Relaxed structures: NbPt2

In NbPt2, one Pt atom in 18 was replaced by Ni or Au. All runs used one cell of 27 atoms, in which the atoms and the lattice relaxed.

NbPt2 (Immm), relaxed in optPBE-vdW (VASP):
{"group": "Immm", "cell": {"a": 2.838, "b": 4.002, "c": 8.592}, "sites": [["Nb", "2a", 0, 0, 0], ["Pt", "4i", 0, 0, 0.336]]}

Ni substituting for Pt in NbPt2 (Immm), 1 in 18, relaxed in r2SCAN (our DFT code):
{"group": "Imm2", "cell": {"a": 8.402, "b": 11.874, "c": 8.488}, "sites": [["Nb", "2b", 0, 0.5, 0.6667], ["Nb", "4c", 0.1667, 0, 0.1677], ["Nb", "4d", 0, 0.167, 0.6676], ["Nb", "8e", 0.1661, 0.3339, 0.1648], ["Ni", "2b", 0, 0.5, 0.9992], ["Pt", "2b", 0, 0.5, 0.3226], ["Pt", "4c", 0.1668, 0, 0.8309], ["Pt", "4c", 0.1707, 0, 0.5029], ["Pt", "4d", 0, 0.1662, 0.0022], ["Pt", "4d", 0, 0.1669, 0.332], ["Pt", "8e", 0.1643, 0.3363, 0.8342], ["Pt", "8e", 0.1663, 0.3337, 0.5022]]}

Ni substituting for Pt in NbPt2 (Immm), 1 in 18, relaxed in PBEsol (our DFT code):
{"group": "Imm2", "cell": {"a": 8.348, "b": 11.823, "c": 8.427}, "sites": [["Nb", "2b", 0, 0.5, 0.667], ["Nb", "4c", 0.1668, 0, 0.1675], ["Nb", "4d", 0, 0.167, 0.6675], ["Nb", "8e", 0.1661, 0.334, 0.165], ["Ni", "2b", 0, 0.5, 0.9994], ["Pt", "2b", 0, 0.5, 0.3235], ["Pt", "4c", 0.1668, 0, 0.831], ["Pt", "4c", 0.1703, 0, 0.5027], ["Pt", "4d", 0, 0.1663, 0.0021], ["Pt", "4d", 0, 0.1668, 0.3319], ["Pt", "8e", 0.1645, 0.336, 0.8341], ["Pt", "8e", 0.1664, 0.3337, 0.5021]]}

Ni substituting for Pt in NbPt2 (Immm), 1 in 18, relaxed in optPBE-vdW (VASP):
{"group": "Imm2", "cell": {"a": 8.498, "b": 11.971, "c": 8.56}, "sites": [["Nb", "2b", 0, 0.5, 0.3333], ["Nb", "4c", 0.1669, 0, 0.8343], ["Nb", "4d", 0, 0.167, 0.3342], ["Nb", "8e", 0.1661, 0.3338, 0.8315], ["Ni", "2b", 0, 0.5, 0.6663], ["Pt", "2b", 0, 0.5, 0.9886], ["Pt", "4c", 0.1668, 0, 0.4973], ["Pt", "4c", 0.1706, 0, 0.17], ["Pt", "4d", 0, 0.1661, 0.6692], ["Pt", "4d", 0, 0.1668, 0.9982], ["Pt", "8e", 0.1642, 0.3362, 0.5005], ["Pt", "8e", 0.1663, 0.3337, 0.1693]]}

Ni substituting for Pt in NbPt2 (Immm), 1 in 18, relaxed in r2SCAN+rVV10 (our DFT code):
{"group": "Imm2", "cell": {"a": 8.371, "b": 11.847, "c": 8.456}, "sites": [["Nb", "2a", 0, 0, 0.6665], ["Nb", "4c", 0.1668, 0.5, 0.1657], ["Nb", "4d", 0, 0.333, 0.6658], ["Nb", "8e", 0.166, 0.1661, 0.1685], ["Ni", "2a", 0, 0, 0.3343], ["Pt", "2a", 0, 0, 0.0103], ["Pt", "4c", 0.1668, 0.5, 0.5023], ["Pt", "4c", 0.1706, 0.5, 0.8306], ["Pt", "4d", 0, 0.3332, 0.0012], ["Pt", "4d", 0, 0.3339, 0.3313], ["Pt", "8e", 0.1643, 0.1638, 0.499], ["Pt", "8e", 0.1663, 0.1663, 0.8313]]}

Au substituting for Pt in NbPt2 (Immm), 1 in 18, relaxed in r2SCAN (our DFT code):
{"group": "Imm2", "cell": {"a": 8.434, "b": 11.943, "c": 8.517}, "sites": [["Au", "2a", 0, 0, 0.3337], ["Nb", "2a", 0, 0, 0.673], ["Nb", "4c", 0.1666, 0.5, 0.1667], ["Nb", "4d", 0, 0.3334, 0.6656], ["Nb", "8e", 0.1695, 0.1689, 0.1646], ["Pt", "2a", 0, 0, 0.004], ["Pt", "4c", 0.1645, 0.5, 0.8299], ["Pt", "4c", 0.1669, 0.5, 0.502], ["Pt", "4d", 0, 0.3332, 0.331], ["Pt", "4d", 0, 0.3337, 0.0022], ["Pt", "8e", 0.1667, 0.167, 0.8316], ["Pt", "8e", 0.1676, 0.166, 0.5024]]}

Au substituting for Pt in NbPt2 (Immm), 1 in 18, relaxed in PBEsol (our DFT code):
{"group": "Imm2", "cell": {"a": 8.381, "b": 11.889, "c": 8.454}, "sites": [["Au", "2a", 0, 0, 0.3336], ["Nb", "2a", 0, 0, 0.6724], ["Nb", "4c", 0.1666, 0.5, 0.1667], ["Nb", "4d", 0, 0.3334, 0.6657], ["Nb", "8e", 0.1691, 0.1687, 0.1648], ["Pt", "2a", 0, 0, 0.0036], ["Pt", "4c", 0.1645, 0.5, 0.8302], ["Pt", "4c", 0.1669, 0.5, 0.502], ["Pt", "4d", 0, 0.3333, 0.3311], ["Pt", "4d", 0, 0.3337, 0.002], ["Pt", "8e", 0.1667, 0.167, 0.8316], ["Pt", "8e", 0.1675, 0.1663, 0.5023]]}

Au substituting for Pt in NbPt2 (Immm), 1 in 18, relaxed in optPBE-vdW (VASP):
{"group": "Imm2", "cell": {"a": 8.537, "b": 12.023, "c": 8.596}, "sites": [["Au", "2b", 0, 0.5, 0.6667], ["Nb", "2b", 0, 0.5, 0.3269], ["Nb", "4c", 0.1665, 0, 0.8332], ["Nb", "4d", 0, 0.1665, 0.3344], ["Nb", "8e", 0.1696, 0.3311, 0.8354], ["Pt", "2b", 0, 0.5, 0.9956], ["Pt", "4c", 0.1645, 0, 0.1707], ["Pt", "4c", 0.1668, 0, 0.4977], ["Pt", "4d", 0, 0.1662, 0.9974], ["Pt", "4d", 0, 0.1669, 0.6694], ["Pt", "8e", 0.1667, 0.3329, 0.1688], ["Pt", "8e", 0.1676, 0.334, 0.4971]]}

Au substituting for Pt in NbPt2 (Immm), 1 in 18, relaxed in r2SCAN+rVV10 (our DFT code):
{"group": "Imm2", "cell": {"a": 8.404, "b": 11.914, "c": 8.486}, "sites": [["Au", "2a", 0, 0, 0.3338], ["Nb", "2a", 0, 0, 0.6727], ["Nb", "4c", 0.1666, 0.5, 0.1667], ["Nb", "4d", 0, 0.3334, 0.6656], ["Nb", "8e", 0.1694, 0.1688, 0.1648], ["Pt", "2a", 0, 0, 0.0038], ["Pt", "4c", 0.1646, 0.5, 0.8301], ["Pt", "4c", 0.1669, 0.5, 0.5019], ["Pt", "4d", 0, 0.3332, 0.3312], ["Pt", "4d", 0, 0.3337, 0.002], ["Pt", "8e", 0.1667, 0.167, 0.8318], ["Pt", "8e", 0.1675, 0.1661, 0.5022]]}
